Computed properties of ZrNb3Se8 (R-3m)

This crystal was built from ZrTi3Se8 (C2/m) by replacing Ti by Nb.

Method
We optimised the atoms and lattice with plane-wave r2SCAN+rVV10 in VASP, keeping the symmetry. We then ran the hybrid HSE06 (VASP) on the result. For comparison we relaxed it with rev-vdW-DF2 (VASP).

Computing times, on virtual CPUs of a shared Intel Xeon server
Method | k-points | One run
r2SCAN+rVV10 (VASP) | 6×6×6 | not given
rev-vdW-DF2 (VASP) | 6×6×6 | not given
HSE06 (VASP) | 6×6×6 | not given
PBEsol+DMFT (w2dynamics) | 6×6×6 | 11 min on 8 CPUs
One run is the wall time to compute the 12-atom cell from scratch, at fixed geometry with those k-points, plus any analysis of its bands, orbitals and charges, which differs between methods. HSE06 (VASP) takes its exact exchange from every second k-point along each axis. DMFT's k-points and times are for primitive cells, which can have fewer atoms, and one run covers its bands and all the iterations of its loop.

HSE06 tends to make a metal's bands too wide and its moments too large, so a GGA is often nearer to measurement. The density of states is a broadened average over interpolated bands, and can be 20% or more from the value at the Fermi level itself.

Structure
The crystal is trigonal (R-3m). Its primitive cell in extended XYZ format, in Å:
12
Lattice="6.1666 -3.5604 0.0439 6.1666 3.5604 0.0439 -4.1568 0 6.4013" pbc="T T T"
Nb 6.167 0 0.044
Nb 3.083 1.78 0.022
Nb 3.083 -1.78 0.022
Se 2.088 0 1.653
Se 6.088 0 4.836
Se -0.034 0 4.813
Se 8.211 0 1.676
Se 3.071 -1.742 4.814
Se 5.105 1.742 1.675
Se 5.105 -1.742 1.675
Se 3.071 1.742 4.814
Zr 0 0 0

Properties
Property | Method and value
Formation energy (eV/atom) | r2SCAN+rVV10 gives −1.079, rev-vdW-DF2 gives −0.943
Volume per atom (Å³) | r2SCAN+rVV10 gives 23.53, rev-vdW-DF2 gives 23.04
Density of states within 0.4 eV of E_F (states/eV per atom) | r2SCAN+rVV10 gives 0.51, HSE06 gives 0.36, rev-vdW-DF2 gives 0.53

It has no band gap in r2SCAN+rVV10, and the states at the Fermi level are mainly Nb d and Se p. It has none in HSE06 either. Dynamical mean-field theory (PBEsol+DMFT in w2dynamics; U = 3 eV and J = 0.48 eV on Nb d; a static U of 3 eV on Se p) describes the paramagnet at 600 K. Such results depend on U and J, and some true Mott insulators stay metals. The paramagnet is a Fermi liquid. It has a mass enhancement of 1.1 and no large unscreened d moment.